Relaxed structures: InNbO4

The amount of Ag in InNbO4 was varied, by putting it in place of one In atom in cells of 48 and 24 atoms. In each cell the atoms and the lattice relaxed.

Ag substituting for In in InNbO4 (P2/c), 12.5% Ag, relaxed in HSE06 (doubtful: the cells may differ in a second way, such as a distortion that only some of them made, so their differences needn't come from the stated change):
{"group": "C2", "cell": {"a": 14.161, "b": 11.517, "c": 9.653, "beta": 132.97}, "sites": [["Ag", "2a", 0, 0.4534, 0], ["In", "2a", 0, 0.9694, 0], ["In", "2b", 0, 0.4655, 0.5], ["In", "2b", 0, 0.9641, 0.5], ["In", "4c", 0.2473, 0.7839, 0.7457], ["In", "4c", 0.2482, 0.7888, 0.2487], ["Nb", "4c", 0.0001, 0.2141, 0.7487], ["Nb", "4c", 0.0044, 0.7124, 0.7581], ["Nb", "4c", 0.2469, 0.0359, 0.9985], ["Nb", "4c", 0.2472, 0.5364, 0.4938], ["O", "4c", 0.0717, 0.8112, 0.6909], ["O", "4c", 0.0731, 0.8135, 0.1937], ["O", "4c", 0.0747, 0.3147, 0.6953], ["O", "4c", 0.0754, 0.3227, 0.1926], ["O", "4c", 0.087, 0.0762, 0.7324], ["O", "4c", 0.0873, 0.5691, 0.221], ["O", "4c", 0.0946, 0.5719, 0.7378], ["O", "4c", 0.0981, 0.076, 0.2425], ["O", "4c", 0.1494, 0.1778, 0.012], ["O", "4c", 0.1546, 0.6748, 0.5055], ["O", "4c", 0.1593, 0.1802, 0.5151], ["O", "4c", 0.1632, 0.6767, 0.0179], ["O", "4c", 0.1712, 0.9372, 0.0576], ["O", "4c", 0.1736, 0.4362, 0.5502], ["O", "4c", 0.1738, 0.9366, 0.5546], ["O", "4c", 0.1987, 0.4273, 0.0658]]}

Ag substituting for In in InNbO4 (P2/c), 12.5% Ag, relaxed in PBEsol (doubtful: the cells may differ in a second way, such as a distortion that only some of them made, so their differences needn't come from the stated change):
{"group": "C2", "cell": {"a": 14.161, "b": 11.534, "c": 9.663, "beta": 132.99}, "sites": [["Ag", "2a", 0, 0.4547, 0], ["In", "2a", 0, 0.9694, 0], ["In", "2b", 0, 0.4654, 0.5], ["In", "2b", 0, 0.964, 0.5], ["In", "4c", 0.2478, 0.7836, 0.746], ["In", "4c", 0.2484, 0.7887, 0.249], ["Nb", "4c", 0, 0.2139, 0.2508], ["Nb", "4c", 0.0045, 0.7125, 0.7581], ["Nb", "4c", 0.2471, 0.5366, 0.4936], ["Nb", "4c", 0.2474, 0.0359, 0.9984], ["O", "4c", 0.0723, 0.8121, 0.6911], ["O", "4c", 0.0735, 0.8147, 0.194], ["O", "4c", 0.0751, 0.3154, 0.6956], ["O", "4c", 0.0756, 0.3232, 0.1941], ["O", "4c", 0.0875, 0.0766, 0.7321], ["O", "4c", 0.0878, 0.5707, 0.222], ["O", "4c", 0.0943, 0.5729, 0.7373], ["O", "4c", 0.0979, 0.077, 0.2416], ["O", "4c", 0.1499, 0.1764, 0.0129], ["O", "4c", 0.1545, 0.6743, 0.5061], ["O", "4c", 0.1596, 0.1792, 0.5157], ["O", "4c", 0.1631, 0.6759, 0.0187], ["O", "4c", 0.171, 0.9363, 0.0565], ["O", "4c", 0.1733, 0.4354, 0.5504], ["O", "4c", 0.1734, 0.9356, 0.5539], ["O", "4c", 0.1967, 0.4264, 0.0651]]}

Ag substituting for In in InNbO4 (P2/c), 12.5% Ag, relaxed in r2SCAN (doubtful: the cells may differ in a second way, such as a distortion that only some of them made, so their differences needn't come from the stated change):
{"group": "C2", "cell": {"a": 14.189, "b": 11.542, "c": 9.684, "beta": 132.98}, "sites": [["Ag", "2a", 0, 0.4548, 0], ["In", "2a", 0, 0.9693, 0], ["In", "2b", 0, 0.4657, 0.5], ["In", "2b", 0, 0.9643, 0.5], ["In", "4c", 0.2477, 0.7835, 0.746], ["In", "4c", 0.2483, 0.7883, 0.249], ["Nb", "4c", 0.0004, 0.2146, 0.7491], ["Nb", "4c", 0.0044, 0.7133, 0.7579], ["Nb", "4c", 0.2475, 0.0351, 0.9986], ["Nb", "4c", 0.2476, 0.5358, 0.4946], ["O", "4c", 0.0725, 0.8124, 0.6913], ["O", "4c", 0.0738, 0.815, 0.1944], ["O", "4c", 0.0755, 0.3157, 0.6957], ["O", "4c", 0.0764, 0.3228, 0.195], ["O", "4c", 0.0879, 0.0762, 0.7323], ["O", "4c", 0.0885, 0.5709, 0.2228], ["O", "4c", 0.0947, 0.5726, 0.7373], ["O", "4c", 0.098, 0.0763, 0.2415], ["O", "4c", 0.1496, 0.177, 0.0126], ["O", "4c", 0.1544, 0.6747, 0.5063], ["O", "4c", 0.1589, 0.1794, 0.5155], ["O", "4c", 0.1626, 0.6763, 0.0182], ["O", "4c", 0.1709, 0.936, 0.0565], ["O", "4c", 0.1731, 0.4352, 0.5502], ["O", "4c", 0.1734, 0.9355, 0.5541], ["O", "4c", 0.1962, 0.4262, 0.0641]]}

Ag substituting for In in InNbO4 (P2/c), 25% Ag, spin-polarized, relaxed in HSE06 (doubtful: the cells may differ in a second way, such as a distortion that only some of them made, so their differences needn't come from the stated change):
24
Lattice="-4.7398 0 -5.1564 4.9156 0 -5.1312 -4.8277 -5.7919 -0.0126" pbc="T T T"
Nb -2.26 -3.93 -9.008
In 0.147 -1.034 -8.988
O -5.853 -5.085 -8.248
O -1.257 -2.299 -8.038
O -3.323 -3.492 -7.397
O 1.297 -0.707 -7.209
Ag -4.718 -4.845 -6.442
Nb -2.335 -1.883 -6.441
O -1.078 -0.707 -5.651
O 3.767 -0.693 -5.638
O -6.113 -3.492 -5.488
O -1.287 -3.484 -5.465
O -3.362 -2.279 -4.822
O 1.476 -2.299 -4.822
O -8.416 -5.089 -4.659
O -3.582 -5.085 -4.637
Nb -2.348 -3.903 -3.864
In 0.073 -1.034 -3.871
O -5.935 -5.089 -3.095
O -1.334 -2.279 -2.906
O -3.409 -3.484 -2.263
O 1.192 -0.693 -2.065
In -4.806 -4.736 -1.299
Nb -2.361 -1.883 -1.287

Ag substituting for In in InNbO4 (P2/c), 25% Ag, spin-polarized, relaxed in PBEsol (doubtful: the cells may differ in a second way, such as a distortion that only some of them made, so their differences needn't come from the stated change):
24
Lattice="-4.748 0 -5.1653 4.9161 0 -5.1327 -4.8321 -5.8007 -0.0163" pbc="T T T"
Nb -2.269 -3.933 -9.019
In 0.141 -1.032 -8.997
O -5.866 -5.102 -8.261
O -1.257 -2.311 -8.051
O -3.332 -3.489 -7.406
O 1.295 -0.704 -7.217
Ag -4.727 -4.847 -6.453
Nb -2.342 -1.889 -6.451
O -1.085 -0.704 -5.655
O 3.767 -0.681 -5.638
O -6.122 -3.489 -5.499
O -1.287 -3.48 -5.476
O -3.376 -2.292 -4.828
O 1.467 -2.311 -4.821
O -8.429 -5.107 -4.673
O -3.588 -5.102 -4.644
Nb -2.353 -3.909 -3.87
In 0.069 -1.032 -3.875
O -5.942 -5.107 -3.1
O -1.33 -2.292 -2.912
O -3.418 -3.48 -2.264
O 1.192 -0.681 -2.07
In -4.811 -4.746 -1.304
Nb -2.364 -1.889 -1.289

Ag substituting for In in InNbO4 (P2/c), 25% Ag, spin-polarized, relaxed in r2SCAN (doubtful: the cells may differ in a second way, such as a distortion that only some of them made, so their differences needn't come from the stated change):
24
Lattice="-4.7604 0 -5.1757 4.9295 0 -5.1435 -4.845 -5.8041 -0.0161" pbc="T T T"
Nb -2.275 -3.947 -9.037
In 0.14 -1.037 -9.018
O -5.882 -5.111 -8.28
O -1.259 -2.307 -8.062
O -3.343 -3.49 -7.428
O 1.299 -0.703 -7.241
Ag -4.739 -4.845 -6.466
Nb -2.347 -1.879 -6.462
O -1.088 -0.703 -5.658
O 3.778 -0.68 -5.649
O -6.136 -3.49 -5.503
O -1.291 -3.487 -5.484
O -3.387 -2.291 -4.842
O 1.471 -2.307 -4.837
O -8.451 -5.112 -4.684
O -3.596 -5.111 -4.651
Nb -2.359 -3.918 -3.878
In 0.071 -1.037 -3.881
O -5.957 -5.112 -3.103
O -1.331 -2.291 -2.913
O -3.427 -3.487 -2.271
O 1.194 -0.68 -2.074
In -4.824 -4.745 -1.306
Nb -2.371 -1.879 -1.293
